Y2GaInN4 (Cmmm)

This crystal was modelled from Y2ScInN4 (Cmmm; itself made from ScN by substitution) by replacing Sc by Ga.

We optimised the atoms and lattice with plane-wave HSE06 in VASP, keeping the symmetry. We then ran TPSS (VASP) on the result. For comparison we relaxed it with r2SCAN (VASP) and the machine-learned potential PET-OMAD-S.

Computing times, on virtual CPUs of a shared Intel Xeon server
Method | k-points | One run
HSE06 (VASP) | 3×3×5 | 5.8 min on 16 CPUs
r2SCAN (VASP) | 7×7×11 | 4.5 min on 2 CPUs
TPSS (VASP) | 7×7×11 | 3.9 min on 2 CPUs
HLE17 (VASP) | 7×7×11 | 4.8 min on 2 CPUs
PET-OMAD-S | n/a | under 1 s on 1 CPU
One run is the wall time to compute the 8-atom cell from scratch, at fixed geometry with those k-points, plus any analysis of its bands, orbitals and charges, which differs between methods. Semilocal runs correct the energies, forces and stresses of HSE06 (VASP) for a coarse k-mesh, and a single run's time leaves them out.

A machine-learned potential finds that this structure, once disturbed, distorts and gains at least 44 meV per atom. The HSE06 k-mesh is coarse, which can put its gap about 0.05 eV off. A review of the runs doubts the band gap, as the cell's symmetry or starting geometry may have kept it from a lower structure.

data_Y2GaInN4
_symmetry_space_group_name_H-M 'Cmmm'
_symmetry_Int_Tables_number 65
_cell_length_a 6.827
_cell_length_b 9.198
_cell_length_c 3.385
_cell_angle_alpha 90
_cell_angle_beta 90
_cell_angle_gamma 90
loop_
_atom_site_label
_atom_site_fract_x
_atom_site_fract_y
_atom_site_fract_z
N1 0 0.2136 0
N2 0.2781 0 0.5
Ga1 0 0 0
Y1 0.25 0.25 0.5
In1 0 0.5 0

At 0 K, PET-OMAD-S finds it unstable, with imaginary vibration at the zone centre (down to 139i cm⁻¹).

Property | HSE06 | r2SCAN | PET-OMAD-S | TPSS
Band gap (eV) | 1.21 | 0.73 | n/a | 0.50
Formation energy (eV/atom) | −0.791 | −0.921 | −0.824 | n/a
Volume per atom (Å³) | 13.28 | 13.45 | 13.16 | n/a
Bulk modulus (GPa) | n/a | n/a | 138 | n/a

In HSE06 the gap is indirect.